Relaxed structures: AsTe2

The outermost plane of Te on both faces of a (0001) film of AsTe2 was replaced by S or Se. The film has 6 atoms in its cell. They relaxed, at the in-plane lattice that an earlier step gave it.

A (0001) film of AsTe2, about 11 Å thick, relaxed in PBEsol (GPAW):
6
Lattice="4.1338 0 0 -2.0669 3.58 0 0 0 21.7767" pbc="T T F"
Te 2.067 1.193 6.513
As 0 0 8.116
Te 0 2.387 9.779
Te 2.067 1.193 11.998
As 0 0 13.661
Te 0 2.387 15.264

A (0001) film of AsTe2, about 11 Å thick, relaxed in PBEsol+D3(BJ) (VASP):
6
Lattice="4.1338 0 0 -2.0669 3.58 0 0 0 21.7767" pbc="T T F"
Te 2.067 1.193 6.578
As 0 0 8.17
Te 0 2.387 9.808
Te 2.067 1.193 11.969
As 0 0 13.606
Te 0 2.387 15.199

A (0001) film of AsTe2, about 11 Å thick, relaxed in r2SCAN (our DFT code):
6
Lattice="4.1338 0 0 -2.0669 3.58 0 0 0 21.7767" pbc="T T F"
Te 2.067 1.193 6.382
As 0 0 8.027
Te 0 2.387 9.721
Te 2.067 1.193 12.055
As 0 0 13.75
Te 0 2.387 15.394

A (0001) film of AsTe2, about 11 Å thick, relaxed in r2SCAN-L (VASP):
6
Lattice="4.1338 0 0 -2.0669 3.58 0 0 0 21.7767" pbc="T T F"
Te 2.067 1.193 6.337
As 0 0 7.992
Te 0 2.387 9.697
Te 2.067 1.193 12.08
As 0 0 13.785
Te 0 2.387 15.44

A (0001) film of AsTe2, about 11 Å thick, with S for the outermost Te, relaxed in PBEsol (GPAW):
6
Lattice="4.1338 0 0 -2.0669 3.58 0 0 0 21.7815" pbc="T T F"
S 2.067 1.193 7.379
As 0 0 8.243
Te 0 2.387 9.912
Te 2.067 1.193 11.87
As 0 0 13.538
S 0 2.387 14.403

A (0001) film of AsTe2, about 11 Å thick, with S for the outermost Te, relaxed in PBEsol+D3(BJ) (VASP):
6
Lattice="4.1338 0 0 -2.0669 3.58 0 0 0 21.7815" pbc="T T F"
S 2.067 1.193 7.431
As 0 0 8.277
Te 0 2.387 9.931
Te 2.067 1.193 11.85
As 0 0 13.504
S 0 2.387 14.351

A (0001) film of AsTe2, about 11 Å thick, with S for the outermost Te, relaxed in r2SCAN (our DFT code):
6
Lattice="4.1338 0 0 -2.0669 3.58 0 0 0 21.7815" pbc="T T F"
S 2.067 1.193 7.232
As 0 0 8.167
Te 0 2.387 9.86
Te 2.067 1.193 11.922
As 0 0 13.615
S 0 2.387 14.549

A (0001) film of AsTe2, about 11 Å thick, with S for the outermost Te, relaxed in r2SCAN-L (VASP):
6
Lattice="4.1338 0 0 -2.0669 3.58 0 0 0 21.7815" pbc="T T F"
S 2.067 1.193 7.179
As 0 0 8.137
Te 0 2.387 9.837
Te 2.067 1.193 11.944
As 0 0 13.645
S 0 2.387 14.602
